Computed properties of Zn2ScPd3 (P4/mmm)

Zn2ScPd3 was modelled from Mg2ScPd3 (P4/mmm) by replacing Mg by Zn.

Method
r2SCAN: meta-GGA DFT (our DFT code), gave the structure
PBEsol: plane-wave DFT (our DFT code), relaxed for itself

Computing times, on virtual CPUs of a shared AMD EPYC server
Method | k-points | One run
r2SCAN (our DFT code) | 13×13×4 | 36 s on 1 CPU
PBEsol (our DFT code) | 13×13×4 | 32 s on 1 CPU
r2SCAN+SOC (our DFT code) | 13×13×4 | 1.8 min on 1 CPU
HSE06 (our DFT code) | 11×11×3 | 43 s on 4 CPUs
One run is the wall time to compute the 6-atom cell from scratch, at fixed geometry with those k-points, plus any analysis of its bands, orbitals and charges, which differs between methods.

The plasma energy is the unscreened one, from the bands' slopes on the Fermi surface, which was sampled on a fine grid of its own, and not on the k-mesh. It is not the plasmon's energy, which is shifted by transitions between bands. Among metals that have been measured, Drude fits to optical data mostly come within 10% of such values for simple and noble metals. They are up to about 40% lower for transition metals and their compounds, and lower still for strongly correlated ones. The mean over directions is a root mean square, and can be far from the value in any one direction: here the values in the basal plane and along c differ by a factor of up to 2.1. The product ρλ of resistivity and mean free path follows from the Fermi surface alone, which was sampled on a fine grid of its own, and not on the k-mesh. It assumes one mean free path λ for all electrons, and gives neither ρ nor λ by itself. The smaller it is, the less resistivity a thin film's or wire's surfaces add. As a guide to real films it is rough: among metals that have been measured, fits to resistivity against thickness match it for some, and are larger for most, at times tenfold. The mean over directions is a harmonic one, and can be far from the value in any one direction: here the values in the basal plane and along c differ by a factor of up to 3.3.

Structure
data_Zn2ScPd3
_symmetry_space_group_name_H-M 'P4/mmm'
_symmetry_Int_Tables_number 123
_cell_length_a 3.246
_cell_length_b 3.246
_cell_length_c 8.668
_cell_angle_alpha 90
_cell_angle_beta 90
_cell_angle_gamma 90
loop_
_atom_site_label
_atom_site_fract_x
_atom_site_fract_y
_atom_site_fract_z
Zn1 0 0 0.3439
Sc1 0 0 0
Pd1 0.5 0.5 0.5
Pd2 0.5 0.5 0.1782

Stability
At 0 K, PBEsol finds an imaginary vibration in a supercell of 192 atoms, which may only come from too few k-points, though BEEF-vdW in the program VASP finds no imaginary vibration at the zone centre.

Properties
Formation energy (eV/atom): r2SCAN gives −0.713, PBEsol gives −0.690
Volume per atom (Å³): r2SCAN gives 15.22, PBEsol gives 14.91
Drude plasma energy (mean over directions), in eV: r2SCAN gives 5.25, PBEsol gives 5.10
Resistivity times mean free path, ρλ (mean over directions), in 10⁻¹⁶ Ω m²: r2SCAN gives 14.3, PBEsol gives 14.3

It has no band gap in r2SCAN. It has none in HSE06 either.